Relaxed structures: HfZrO4

One point defect at a time was put into HfZrO4: Hf vacancy; Zr-on-Hf antisite; H interstitial. The perfect cell has 24 atoms. Its lattice was held, and the atoms relaxed.

A neutral Zr-on-Hf antisite in HfZrO4 (I41/a), 24-atom cell, relaxed in PBEsol (VASP):
24
Lattice="-2.5241 2.5241 5.1535 2.5241 -2.5241 5.1535 5.0483 5.0483 0" pbc="T T T"
Zr 0 0 0
O 1.263 1.261 1.055
O 3.785 3.788 1.055
Hf 2.525 0.003 2.577
Zr 0.003 2.526 2.577
Zr 5.045 2.522 2.577
Hf 2.523 5.045 2.577
O 1.278 1.261 3.623
O 3.77 3.788 3.623
O 1.263 -1.262 4.1
O 3.778 1.27 4.109
O 1.271 3.779 4.109
O 3.785 6.31 4.1
Zr 0 0 5.159
Hf 2.524 2.524 5.154
O 1.27 1.271 6.197
O 3.778 3.778 6.197
O -1.248 1.266 6.689
O 3.788 1.278 6.684
O 1.26 3.77 6.684
O 6.296 3.782 6.689
O 1.258 1.277 8.772
O 3.79 3.771 8.772
Zr 2.524 2.524 10.302

A neutral H interstitial in HfZrO4 (I41/a), 24-atom cell, relaxed in PBEsol (VASP):
25
Lattice="-2.5241 2.5241 5.1535 2.5241 -2.5241 5.1535 5.0483 5.0483 0" pbc="T T T"
O 1.422 1.048 0.938
O 4.056 3.572 0.884
H 4.68 5.378 2.29
Hf 2.393 0.151 2.616
Zr 4.915 2.658 2.588
O 1.128 1.367 3.599
O 3.666 3.916 3.609
O 3.665 1.371 4.106
O 1.181 3.879 4.097
O 3.664 6.421 4.063
O 1.162 -1.163 4.172
Hf 2.433 -2.424 5.04
Zr -0.141 0.148 5.126
Zr 4.93 0.117 5.149
Hf 2.428 2.637 5.147
O 1.525 1.006 6.053
O 4.011 3.571 6.114
O -1.002 1.061 6.824
O 4.029 1.073 6.779
O 1.426 3.575 6.758
O 6.602 3.432 6.882
Zr 2.433 0.222 7.778
Hf 4.818 2.625 7.819
O 1.14 1.395 8.781
O 3.65 3.901 8.783
